Relaxed structures: Pd3Ni4

In Pd3Ni4, the spins of the Ni atoms were started parallel, alternating in sign from one plane of Ni to the next, or absent. Indices refer to the conventional cell of the ordered crystal (R-3m). On the cubic axes of the simpler crystal in which Ni and Pd aren't told apart, (11-20) is of the type {110}. The atoms, the lattice and the sizes of the moments relaxed in each state.

Pd3Ni4 (started in R-3m), spins alternating (11-20) planes, relaxed in PBEsol (VASP):
{"group": "C2/m", "cell": {"a": 4.56, "b": 2.616, "c": 14.584, "beta": 95.77}, "sites": [["Ni", "4i", 0.0763, 0, 0.2258], ["Ni", "4i", 0.2169, 0, 0.6457], ["Pd", "2d", 0, 0.5, 0.5], ["Pd", "4i", 0.1385, 0.5, 0.9191]]}

Pd3Ni4 (R-3m), no spin, relaxed in PBEsol (VASP):
{"group": "R-3m", "cell": {"a": 2.626, "c": 43.36}, "sites": [["Ni", "6c", 0, 0, 0.0753], ["Ni", "6c", 0, 0, 0.2152], ["Pd", "3b", 0, 0, 0.5], ["Pd", "6c", 0, 0, 0.3603]]}
